TaPdZn2 (P4/mmm)

This crystal was built from NbPdZn2 (P4/mmm) by replacing Nb by Ta.

We optimised the atoms and lattice with plane-wave r2SCAN in our DFT code, keeping the symmetry. For comparison we relaxed it with the hybrid HSE06 (our DFT code).

Computing times, on virtual CPUs of a shared AMD EPYC server
Method | k-points | One run
r2SCAN (our DFT code) | 13×13×5 | 34 s on 1 CPU
r2SCAN+SOC (our DFT code) | 13×13×5 | 59 s on 1 CPU
OFR2 (VASP) | 13×13×5 | not given
HSE06 (our DFT code) | 11×11×4 | 61 s on 2 CPUs
One run is the wall time to compute the 4-atom cell from scratch, at fixed geometry with those k-points, plus any analysis of its bands, orbitals and charges, which differs between methods.

The plasma energy is the unscreened one, from the bands' slopes on the Fermi surface, which was sampled on a fine grid of its own, and not on the k-mesh. It is not the plasmon's energy, which is shifted by transitions between bands. Among metals that have been measured, Drude fits to optical data mostly come within 10% of such values for simple and noble metals. They are up to about 40% lower for transition metals and their compounds, and lower still for strongly correlated ones. The mean over directions is a root mean square. Spin-orbit coupling can matter with Ta: in tests on metals with 5d elements, it lowered the plasma energy by 5% typically and 17% at most. The resistivity is only the part that phonons cause in a perfect, ordered crystal, by the Boltzmann equation with harmonic phonons and no thermal expansion. In tests, half of 74 compounds measured 1.1 to 2 times r2SCAN's value, or 1.2 to 2.1 times PBEsol's, in part from their defects. A quarter measured more, carbides often several times as much, and a few about a third less than was computed. Spin-orbit coupling is left out, and can matter with Ta: in tests with Ta, W, Re, Ir and Pt, leaving it out put the resistivity 4 to 36% low. The mean over directions is the inverse of the mean conductivity, and is near a polycrystal's value. HSE06 tends to make a metal's bands too wide and its moments too large, so a GGA is often nearer to measurement.

Formation energy (eV/atom): r2SCAN gives −0.256, HSE06 gives −0.300
Volume per atom (Å³): r2SCAN gives 14.85, HSE06 gives 15.08
Resistivity from phonons at 300 K (mean over directions), in μΩ cm: r2SCAN gives 14.7
Drude plasma energy (mean over directions), in eV: r2SCAN gives 5.39

It has no band gap in r2SCAN. It has none in HSE06 either.

At 0 K, r2SCAN finds no imaginary vibration in a supercell of 128 atoms.

The crystal is tetragonal (P4/mmm). Its primitive cell in extended XYZ format, in Å:
4
Lattice="2.9045 0 0 0 2.9045 0 0 0 7.0399" pbc="T T T"
Zn 1.452 1.452 1.895
Zn 1.452 1.452 5.145
Ta 0 0 0
Pd 0 0 3.52